Relaxed structures: HfTiPtSe6

In HfTiPtSe6, every Ti atom was replaced by V, Zr, Nb or Sn. Each began in the structure of HfTiPtSe6, and the atoms and the lattice relaxed within its symmetry.

HfSnPtSe6 (P3m1), held on the lattice of HfTiPtSe6, relaxed in PBE+D3(BJ) (VASP):
{"group": "P3m1", "cell": {"a": 3.66, "c": 16.98}, "sites": [["Hf", "1a", 0, 0, 0.6576], ["Pt", "1a", 0, 0, 0.3332], ["Se", "1b", "1/3", "2/3", 0.2547], ["Se", "1b", "1/3", "2/3", 0.5629], ["Se", "1b", "1/3", "2/3", 0.9125], ["Se", "1c", "2/3", "1/3", 0.1066], ["Se", "1c", "2/3", "1/3", 0.4115], ["Se", "1c", "2/3", "1/3", 0.7519], ["Sn", "1a", 0, 0, 0.0091]]}
